CuIr7 (Fm-3m)

This crystal was built from FePt7 (Fm-3m) by replacing Pt by Ir, then replacing Fe by Cu.

We optimised the atoms and lattice with plane-wave PBEsol in our DFT code, keeping the symmetry. For comparison we relaxed it with the hybrid HSE06 (our DFT code) and the machine-learned potential SevenNet-0.

Computing times, on virtual CPUs of a shared AMD EPYC server
Method | k-points | One run
PBEsol (our DFT code) | 6×6×4 | 70 s on 1 CPU
r2SCAN-L (VASP) | 6×6×4 | not given
r2SCAN (our DFT code) | 6×6×4 | 68 s on 1 CPU
HSE06 (our DFT code) | 6×6×4 | 2.9 min on 12 CPUs
SevenNet-0 | n/a | under 1 s on 1 CPU
One run is the wall time to compute the 16-atom cell from scratch, at fixed geometry with those k-points, plus any analysis of its bands, orbitals and charges, which differs between methods.

HSE06 tends to make a metal's bands too wide and its moments too large, so a GGA is often nearer to measurement. The density of states is a broadened average over interpolated bands, and can be 20% or more from the value at the Fermi level itself.

The crystal is cubic (Fm-3m). Its 16-atom cell in extended XYZ format, in Å:
16
Lattice="0 3.8096 -3.8096 0 -3.8096 -3.8096 -7.6196 0 0" pbc="T T T"
Cu 0 0 0
Cu -3.81 0 -3.81
Ir -3.81 0 0
Ir 0 -1.905 -1.905
Ir -5.715 0 -1.905
Ir -3.81 -1.905 -1.905
Ir -5.715 0 -5.714
Ir -5.715 1.905 -3.81
Ir -5.715 -1.905 -3.81
Ir 0 0 -3.81
Ir -3.81 1.905 -1.905
Ir -1.905 0 -5.714
Ir 0 1.905 -1.905
Ir -1.905 0 -1.905
Ir -1.905 -1.905 -3.81
Ir -1.905 1.905 -3.81

Property | PBEsol | HSE06 | SevenNet-0
Formation energy (eV/atom) | 0.097 | 0.089 | 0.090
Volume per atom (Å³) | 13.82 | 13.81 | 14.40
Bulk modulus (GPa) | 355 | n/a | 297
Density of states within 0.4 eV of E_F (states/eV per atom) | 1.23 | 0.84 | n/a
Shear modulus (GPa) | 184 | n/a | 62
Debye temperature from elasticity (K) | 408 | n/a | 241

It has no band gap in PBEsol, and the states at the Fermi level are mainly Ir d. It has none in HSE06 either.

At 0 K, PBEsol finds no imaginary vibration at the zone centre. In PBEsol it is unstable against its elements.